Relaxed structures: Ca2Cu3AlGe4

The amount of Ga in Ca2Cu3AlGe4 was varied, by putting it in place of one Ge atom (site 2 of 3) in cells of 50, 20 and 10 atoms. In each cell the atoms and the lattice relaxed.

Ca2Cu3AlGe4 (P-4m2), relaxed in r2SCAN (our DFT code):
{"group": "P-4m2", "cell": {"a": 4.051, "c": 10.766}, "sites": [["Al", "1b", 0.5, 0.5, 0], ["Ca", "2g", 0, 0.5, 0.2562], ["Cu", "1a", 0, 0, 0], ["Cu", "2g", 0, 0.5, 0.6347], ["Ge", "1c", 0.5, 0.5, 0.5], ["Ge", "1d", 0, 0, 0.5], ["Ge", "2g", 0, 0.5, 0.8569]]}

Ca2Cu3AlGe4 (P-4m2), relaxed in PBEsol (our DFT code):
{"group": "P-4m2", "cell": {"a": 4.021, "c": 10.73}, "sites": [["Al", "1b", 0.5, 0.5, 0], ["Ca", "2g", 0, 0.5, 0.2555], ["Cu", "1a", 0, 0, 0], ["Cu", "2g", 0, 0.5, 0.6351], ["Ge", "1c", 0.5, 0.5, 0.5], ["Ge", "1d", 0, 0, 0.5], ["Ge", "2g", 0, 0.5, 0.856]]}

Ca2Cu3AlGe4 (P-4m2), relaxed in PBEsol+D3(BJ) (Quantum ESPRESSO):
{"group": "P-4m2", "cell": {"a": 3.95, "c": 10.609}, "sites": [["Al", "1b", 0.5, 0.5, 0], ["Ca", "2g", 0, 0.5, 0.255], ["Cu", "1a", 0, 0, 0], ["Cu", "2g", 0, 0.5, 0.636], ["Ge", "1c", 0.5, 0.5, 0.5], ["Ge", "1d", 0, 0, 0.5], ["Ge", "2g", 0, 0.5, 0.8557]]}

Ca2Cu3AlGe4 (P-4m2), relaxed in r2SCAN+rVV10 (VASP):
{"group": "P-4m2", "cell": {"a": 4.042, "c": 10.764}, "sites": [["Al", "1b", 0.5, 0.5, 0], ["Ca", "2g", 0, 0.5, 0.2563], ["Cu", "1a", 0, 0, 0], ["Cu", "2g", 0, 0.5, 0.635], ["Ge", "1c", 0.5, 0.5, 0.5], ["Ge", "1d", 0, 0, 0.5], ["Ge", "2g", 0, 0.5, 0.8566]]}

Ca2Cu3AlGe4 (P-4m2), relaxed in HSE06 (our DFT code):
{"group": "P-4m2", "cell": {"a": 4.057, "c": 10.925}, "sites": [["Al", "1b", 0.5, 0.5, 0], ["Ca", "2g", 0, 0.5, 0.2541], ["Cu", "1a", 0, 0, 0], ["Cu", "2g", 0, 0.5, 0.6375], ["Ge", "1c", 0.5, 0.5, 0.5], ["Ge", "1d", 0, 0, 0.5], ["Ge", "2g", 0, 0.5, 0.8579]]}

Ca2Cu3AlGe4 (P-4m2), relaxed in HSEsol (our DFT code):
{"group": "P-4m2", "cell": {"a": 4.01, "c": 10.812}, "sites": [["Al", "1b", 0.5, 0.5, 0], ["Ca", "2g", 0, 0.5, 0.2546], ["Cu", "1a", 0, 0, 0], ["Cu", "2g", 0, 0.5, 0.637], ["Ge", "1c", 0.5, 0.5, 0.5], ["Ge", "1d", 0, 0, 0.5], ["Ge", "2g", 0, 0.5, 0.8572]]}

Ga substituting for Ge (site 2 of 3) in Ca2Cu3AlGe4 (P-4m2), 5% Ga, relaxed in r2SCAN (our DFT code):
{"group": "P-4", "cell": {"a": 9.039, "c": 10.796}, "sites": [["Al", "1c", 0.5, 0.5, 0], ["Al", "4h", 0.1003, 0.301, 0.9999], ["Ca", "2g", 0, 0.5, 0.2566], ["Ca", "4h", 0.0998, 0.7999, 0.7449], ["Ca", "4h", 0.2999, 0.4, 0.7428], ["Cu", "1a", 0, 0, 0], ["Cu", "2g", 0, 0.5, 0.6333], ["Cu", "4h", 0.1001, 0.7992, 0.3632], ["Cu", "4h", 0.2004, 0.5992, 0.9994], ["Cu", "4h", 0.2993, 0.3988, 0.3658], ["Ga", "1b", 0, 0, 0.5], ["Ge", "1d", 0.5, 0.5, 0.5], ["Ge", "2g", 0, 0.5, 0.8561], ["Ge", "4h", 0.0989, 0.2949, 0.5002], ["Ge", "4h", 0.1001, 0.7995, 0.1421], ["Ge", "4h", 0.1993, 0.5999, 0.4993], ["Ge", "4h", 0.3001, 0.4002, 0.1434]]}

Ga substituting for Ge (site 2 of 3) in Ca2Cu3AlGe4 (P-4m2), 5% Ga, relaxed in PBEsol (our DFT code):
{"group": "P-4", "cell": {"a": 8.981, "c": 10.747}, "sites": [["Al", "1c", 0.5, 0.5, 0], ["Al", "4h", 0.1004, 0.301, 0.9999], ["Ca", "2g", 0, 0.5, 0.256], ["Ca", "4h", 0.0998, 0.8, 0.7452], ["Ca", "4h", 0.2999, 0.4, 0.7433], ["Cu", "1a", 0, 0, 0], ["Cu", "2g", 0, 0.5, 0.6338], ["Cu", "4h", 0.1, 0.7991, 0.3631], ["Cu", "4h", 0.2004, 0.5992, 0.9994], ["Cu", "4h", 0.2993, 0.3988, 0.3655], ["Ga", "1b", 0, 0, 0.5], ["Ge", "1d", 0.5, 0.5, 0.5], ["Ge", "2g", 0, 0.5, 0.8552], ["Ge", "4h", 0.0991, 0.2954, 0.5003], ["Ge", "4h", 0.1001, 0.7995, 0.143], ["Ge", "4h", 0.1993, 0.5997, 0.4993], ["Ge", "4h", 0.3001, 0.4002, 0.1443]]}

Ga substituting for Ge (site 2 of 3) in Ca2Cu3AlGe4 (P-4m2), 5% Ga, relaxed in HSE06 (our DFT code):
{"group": "P-4", "cell": {"a": 9.052, "c": 10.96}, "sites": [["Al", "1c", 0.5, 0.5, 0], ["Al", "4h", 0.1003, 0.3009, 0.9998], ["Ca", "2g", 0, 0.5, 0.2556], ["Ca", "4h", 0.0998, 0.7998, 0.7461], ["Ca", "4h", 0.2998, 0.3999, 0.7438], ["Cu", "1a", 0, 0, 0], ["Cu", "2g", 0, 0.5, 0.6359], ["Cu", "4h", 0.1, 0.7989, 0.3607], ["Cu", "4h", 0.2005, 0.5992, 0.9993], ["Cu", "4h", 0.2994, 0.3988, 0.3632], ["Ga", "1b", 0, 0, 0.5], ["Ge", "1d", 0.5, 0.5, 0.5], ["Ge", "2g", 0, 0.5, 0.8571], ["Ge", "4h", 0.0993, 0.2948, 0.5003], ["Ge", "4h", 0.1002, 0.7993, 0.1411], ["Ge", "4h", 0.1993, 0.5997, 0.4994], ["Ge", "4h", 0.3001, 0.4003, 0.1424]]}

Ga substituting for Ge (site 2 of 3) in Ca2Cu3AlGe4 (P-4m2), 5% Ga, relaxed in HSEsol (our DFT code):
{"group": "P-4", "cell": {"a": 8.953, "c": 10.841}, "sites": [["Al", "1c", 0.5, 0.5, 0], ["Al", "4h", 0.1003, 0.3009, 0.9999], ["Ca", "2g", 0, 0.5, 0.2556], ["Ca", "4h", 0.0998, 0.7998, 0.7459], ["Ca", "4h", 0.2998, 0.3999, 0.7438], ["Cu", "1a", 0, 0, 0], ["Cu", "2g", 0, 0.5, 0.6354], ["Cu", "4h", 0.1001, 0.7988, 0.3612], ["Cu", "4h", 0.2004, 0.5993, 0.9993], ["Cu", "4h", 0.2995, 0.3988, 0.3637], ["Ga", "1b", 0, 0, 0.5], ["Ge", "1d", 0.5, 0.5, 0.5], ["Ge", "2g", 0, 0.5, 0.8564], ["Ge", "4h", 0.0993, 0.2949, 0.5002], ["Ge", "4h", 0.1002, 0.7993, 0.1418], ["Ge", "4h", 0.1994, 0.5996, 0.4994], ["Ge", "4h", 0.3001, 0.4003, 0.143]]}

Ga substituting for Ge (site 2 of 3) in Ca2Cu3AlGe4 (P-4m2), 12.5% Ga, relaxed in r2SCAN (our DFT code):
{"group": "I-42m", "cell": {"a": 5.709, "c": 21.633}, "sites": [["Al", "4d", 0, 0.5, 0.25], ["Ca", "8i", 0.2494, 0.2494, 0.8779], ["Cu", "4e", 0, 0, 0.2494], ["Cu", "8i", 0.2488, 0.2488, 0.5678], ["Ga", "2a", 0, 0, 0], ["Ge", "2b", 0, 0, 0.5], ["Ge", "4c", 0, 0.5, 0], ["Ge", "8i", 0.2491, 0.2491, 0.6785]]}

Ga substituting for Ge (site 2 of 3) in Ca2Cu3AlGe4 (P-4m2), 12.5% Ga, relaxed in PBEsol (our DFT code):
{"group": "I-42m", "cell": {"a": 5.669, "c": 21.549}, "sites": [["Al", "4d", 0, 0.5, 0.25], ["Ca", "8i", 0.2493, 0.2493, 0.8777], ["Cu", "4e", 0, 0, 0.2494], ["Cu", "8i", 0.2487, 0.2487, 0.5679], ["Ga", "2a", 0, 0, 0], ["Ge", "2b", 0, 0, 0.5], ["Ge", "4c", 0, 0.5, 0], ["Ge", "8i", 0.249, 0.249, 0.678]]}

Ga substituting for Ge (site 2 of 3) in Ca2Cu3AlGe4 (P-4m2), 12.5% Ga, relaxed in HSE06 (our DFT code):
{"group": "I-42m", "cell": {"a": 5.718, "c": 21.979}, "sites": [["Al", "4d", 0, 0.5, 0.25], ["Ca", "8i", 0.2496, 0.2496, 0.8769], ["Cu", "4e", 0, 0, 0.2494], ["Cu", "8i", 0.2485, 0.2485, 0.5692], ["Ga", "2a", 0, 0, 0], ["Ge", "2b", 0, 0, 0.5], ["Ge", "4c", 0, 0.5, 0], ["Ge", "8i", 0.2489, 0.2489, 0.6791]]}

Ga substituting for Ge (site 2 of 3) in Ca2Cu3AlGe4 (P-4m2), 12.5% Ga, relaxed in HSEsol (our DFT code):
{"group": "I-42m", "cell": {"a": 5.655, "c": 21.737}, "sites": [["Al", "4d", 0, 0.5, 0.25], ["Ca", "8i", 0.2495, 0.2495, 0.8772], ["Cu", "4e", 0, 0, 0.2494], ["Cu", "8i", 0.2486, 0.2486, 0.5689], ["Ga", "2a", 0, 0, 0], ["Ge", "2b", 0, 0, 0.5], ["Ge", "4c", 0, 0.5, 0], ["Ge", "8i", 0.2488, 0.2488, 0.6787]]}

Ga substituting for Ge (site 2 of 3) in Ca2Cu3AlGe4 (P-4m2), 25% Ga, relaxed in r2SCAN (our DFT code):
10
Lattice="4.0278 0 0 0 4.0278 0 0 0 10.8204" pbc="T T T"
Cu 0 0 0
Al 2.014 2.014 0
Ge 2.014 0 1.549
Ca 0 2.014 2.745
Cu 2.014 0 3.943
Ga 0 0 5.41
Ge 2.014 2.014 5.41
Cu 0 2.014 6.877
Ca 2.014 0 8.075
Ge 0 2.014 9.272

Ga substituting for Ge (site 2 of 3) in Ca2Cu3AlGe4 (P-4m2), 25% Ga, relaxed in PBEsol (our DFT code):
10
Lattice="4.0016 0 0 0 4.0016 0 0 0 10.7726" pbc="T T T"
Cu 0 0 0
Al 2.001 2.001 0
Ge 2.001 0 1.554
Ca 0 2.001 2.729
Cu 2.001 0 3.923
Ga 0 0 5.386
Ge 2.001 2.001 5.386
Cu 0 2.001 6.85
Ca 2.001 0 8.044
Ge 0 2.001 9.219

Ga substituting for Ge (site 2 of 3) in Ca2Cu3AlGe4 (P-4m2), 25% Ga, relaxed in PBEsol+D3(BJ) (Quantum ESPRESSO):
10
Lattice="3.9249 0 0 0 3.9249 0 0 0 10.6684" pbc="T T T"
Cu 0 0 0
Al 1.962 1.962 0
Ge 1.962 0 1.543
Ca 0 1.962 2.7
Cu 1.962 0 3.874
Ga 0 0 5.334
Ge 1.962 1.962 5.334
Cu 0 1.962 6.794
Ca 1.962 0 7.968
Ge 0 1.962 9.125

Ga substituting for Ge (site 2 of 3) in Ca2Cu3AlGe4 (P-4m2), 25% Ga, relaxed in r2SCAN+rVV10 (VASP):
10
Lattice="4.0165 0 0 0 4.0165 0 0 0 10.8211" pbc="T T T"
Cu 0 0 0
Al 2.008 2.008 0
Ge 2.008 0 1.553
Ca 0 2.008 2.747
Cu 2.008 0 3.942
Ga 0 0 5.411
Ge 2.008 2.008 5.411
Cu 0 2.008 6.879
Ca 2.008 0 8.074
Ge 0 2.008 9.268

Ga substituting for Ge (site 2 of 3) in Ca2Cu3AlGe4 (P-4m2), 25% Ga, relaxed in HSE06 (our DFT code):
10
Lattice="4.0282 0 0 0 4.0282 0 0 0 11.0245" pbc="T T T"
Cu 0 0 0
Al 2.014 2.014 0
Ge 2.014 0 1.565
Ca 0 2.014 2.775
Cu 2.014 0 3.984
Ga 0 0 5.512
Ge 2.014 2.014 5.512
Cu 0 2.014 7.041
Ca 2.014 0 8.249
Ge 0 2.014 9.46

Ga substituting for Ge (site 2 of 3) in Ca2Cu3AlGe4 (P-4m2), 25% Ga, relaxed in HSEsol (our DFT code):
10
Lattice="3.9824 0 0 0 3.9824 0 0 0 10.9009" pbc="T T T"
Cu 0 0 0
Al 1.991 1.991 0
Ge 1.991 0 1.556
Ca 0 1.991 2.752
Cu 1.991 0 3.946
Ga 0 0 5.45
Ge 1.991 1.991 5.45
Cu 0 1.991 6.955
Ca 1.991 0 8.149
Ge 0 1.991 9.345
